Relaxed structures: GaAlP2

In GaAlP2, one Ga atom in 8 was replaced by Si or Hg. All runs used one cell of 32 atoms, in which the atoms and the lattice relaxed.

Si substituting for Ga in GaAlP2 (P-4m2), 1 in 8, relaxed in PBEsol (VASP):
{"group": "I-42m", "cell": {"a": 10.836, "c": 10.956}, "sites": [["Al", "16j", 0.002, 0.2495, 0.7503], ["Ga", "2b", 0, 0, 0.5], ["Ga", "4c", 0, 0.5, 0], ["Ga", "8i", 0.2493, 0.2493, 0.9975], ["P", "8i", 0.121, 0.121, 0.1215], ["P", "8i", 0.1262, 0.1262, 0.6241], ["P", "16j", 0.1243, 0.3743, 0.374], ["Si", "2a", 0, 0, 0]]}

Hg substituting for Ga in GaAlP2 (P-4m2), 1 in 8, relaxed in PBEsol (VASP):
{"group": "I-42m", "cell": {"a": 10.955, "c": 10.941}, "sites": [["Al", "16j", 0.0009, 0.2514, 0.2511], ["Ga", "2b", 0, 0, 0.5], ["Ga", "4c", 0, 0.5, 0], ["Ga", "8i", 0.2483, 0.2483, 0.501], ["Hg", "2a", 0, 0, 0], ["P", "8i", 0.1235, 0.1235, 0.6255], ["P", "8i", 0.1321, 0.1321, 0.1312], ["P", "16j", 0.124, 0.3746, 0.8766]]}
